Relaxed structures: AlYO3

The amount of N in AlYO3 was varied, by putting it in place of one O atom (next to 1 Al) in cells of 35, 20 and 10 atoms. In each cell the atoms and the lattice relaxed.

AlYO3 (P3m1), relaxed in PBE (Quantum ESPRESSO):
{"group": "P3m1", "cell": {"a": 3.328, "c": 6.612}, "sites": [["Al", "1b", "1/3", "2/3", 0.6616], ["O", "1a", 0, 0, 0.7062], ["O", "1b", "1/3", "2/3", 0.3947], ["O", "1c", "2/3", "1/3", 0.0438], ["Y", "1a", 0, 0, 0.1937]]}

N substituting for O (next to 1 Al) in AlYO3 (P3m1), 4.76% N, spin-polarized, relaxed in PBE (Quantum ESPRESSO):
{"group": "P3", "cell": {"a": 8.811, "c": 6.642}, "sites": [["Al", "1a", 0, 0, 0.3272], ["Al", "3d", 0.1428, 0.4281, 0.3391], ["Al", "3d", 0.4282, 0.286, 0.3407], ["N", "1a", 0, 0, 0.6042], ["O", "1b", "1/3", "2/3", 0.2981], ["O", "1c", "2/3", "1/3", 0.95], ["O", "3d", 0.0482, 0.8064, 0.2862], ["O", "3d", 0.0965, 0.6147, 0.9541], ["O", "3d", 0.1431, 0.4252, 0.6049], ["O", "3d", 0.2402, 0.0482, 0.9611], ["O", "3d", 0.4259, 0.2863, 0.6064], ["O", "3d", 0.4769, 0.0962, 0.2976], ["Y", "1b", "1/3", "2/3", 0.7975], ["Y", "3d", 0.0481, 0.8084, 0.8162], ["Y", "3d", 0.4751, 0.0956, 0.8016]]}

N substituting for O (next to 1 Al) in AlYO3 (P3m1), 8.33% N, spin-polarized, relaxed in PBE (Quantum ESPRESSO):
{"group": "P3m1", "cell": {"a": 6.658, "c": 6.701}, "sites": [["Al", "1a", 0, 0, 0.3302], ["Al", "3d", 0.0014, 0.5007, 0.3423], ["N", "1a", 0, 0, 0.6043], ["O", "1b", "1/3", "2/3", 0.9589], ["O", "1c", "2/3", "1/3", 0.3021], ["O", "3d", 0.0054, 0.5027, 0.6058], ["O", "3d", 0.1682, 0.3365, 0.2895], ["O", "3d", 0.3381, 0.1691, 0.9542], ["Y", "1c", "2/3", "1/3", 0.7953], ["Y", "3d", 0.1669, 0.3339, 0.8113]]}

N substituting for O (next to 1 Al) in AlYO3 (P3m1), 16.7% N, spin-polarized, relaxed in PBE (Quantum ESPRESSO):
10
Lattice="3.3156 0 0 -1.6578 2.8714 0 0 0 13.7829" pbc="T T T"
O 0 1.914 0.257
Y 1.658 0.957 1.246
N 0 0 2.747
Al 0 0 4.606
O 1.658 0.957 4.954
O 0 1.914 7.277
Y 1.658 0.957 8.254
O 0 0 9.612
Al 0 0 11.367
O 1.658 0.957 11.702
